Computed properties of WPBr (R3m)

The starting structure is that of WS2 (R3m), with S replaced by equal parts of P and Br in one ordered arrangement.

The geometry is from PBE+D3(BJ) (VASP, 450 eV cutoff) under symmetry constraints. Values from the machine-learned potential PET-OMAD-S+D3(BJ) follow a separate relaxation.

Computing times, on virtual CPUs of a shared server
Method | k-points | One run
PBE+D3(BJ) (VASP) | 10×10×10 | not given
r2SCAN (GPAW) | 10×10×10 | 6.8 min on 2 CPUs
PET-OMAD-S+D3(BJ) | n/a | under 1 s on 1 CPU
One run is the wall time to compute the 3-atom cell from scratch, at fixed geometry with those k-points, plus any analysis of its bands, orbitals and charges, which differs between methods.

The formation energy's elemental references include the Br2 molecule and orthorhombic P.

Property | Method and value
Formation energy (eV/atom) | PBE+D3(BJ) gives −0.168, PET-OMAD-S+D3(BJ) gives −0.203
Volume per atom (Å³) | PBE+D3(BJ) gives 18.38, PET-OMAD-S+D3(BJ) gives 18.06
Bulk modulus (GPa) | PBE+D3(BJ) gives 68, PET-OMAD-S+D3(BJ) gives 69
Shear modulus (GPa) | PBE+D3(BJ) gives 51, PET-OMAD-S+D3(BJ) gives 41
Highest TO phonon at Γ (cm⁻¹) | PBE+D3(BJ) gives 398, PET-OMAD-S+D3(BJ) gives 398

It has no band gap in PBE+D3(BJ).

At 0 K, PBE+D3(BJ) finds no imaginary vibration at the zone centre.

The crystal is trigonal (R3m). Its primitive cell in fractional coordinates:
a, b, c = 3.214, 3.214, 6.436 Å; α, β, γ = 104.46°, 104.46°, 60°
P 0.7561 0.7561 0.2683
Br 0.5709 0.5709 0.7126
W 0.0043 0.0043 0.013